Relaxed structures: WS2

In WS2, every S atom was replaced by Se or Te. Each began in the structure of WS2, and the atoms and the lattice relaxed within its symmetry.

WSe2 (R3m), relaxed in vdW-DF2 (SIESTA):
{"group": "R3m", "cell": {"a": 3.464, "c": 20.565}, "sites": [["Se", "3a", 0, 0, 0.2506], ["Se", "3a", 0, 0, 0.4174], ["W", "3a", 0, 0, 0.0007]]}

WTe2 (R3m), relaxed in rev-vdW-DF2 (Quantum ESPRESSO):
{"group": "R3m", "cell": {"a": 3.555, "c": 21.243}, "sites": [["Te", "3a", 0, 0, 0.5803], ["Te", "3a", 0, 0, 0.7517], ["W", "3a", 0, 0, 0.9994]]}

WTe2 (R3m), relaxed in vdW-DF2 (SIESTA):
{"group": "R3m", "cell": {"a": 3.744, "c": 22.371}, "sites": [["Te", "3a", 0, 0, 0.5836], ["Te", "3a", 0, 0, 0.7484], ["W", "3a", 0, 0, 0.9993]]}

WSe2 (R3m), held on the lattice of WS2, relaxed in rev-vdW-DF2 (Quantum ESPRESSO):
{"group": "R3m", "cell": {"a": 3.174, "c": 18.537}, "sites": [["Se", "3a", 0, 0, 0.2416], ["Se", "3a", 0, 0, 0.4265], ["W", "3a", 0, 0, 0.0006]]}

WSe2 (R3m), held on the lattice of WS2, relaxed in vdW-DF2 (SIESTA):
{"group": "R3m", "cell": {"a": 3.294, "c": 19.259}, "sites": [["Se", "3a", 0, 0, 0.2434], ["Se", "3a", 0, 0, 0.4247], ["W", "3a", 0, 0, 0.0006]]}
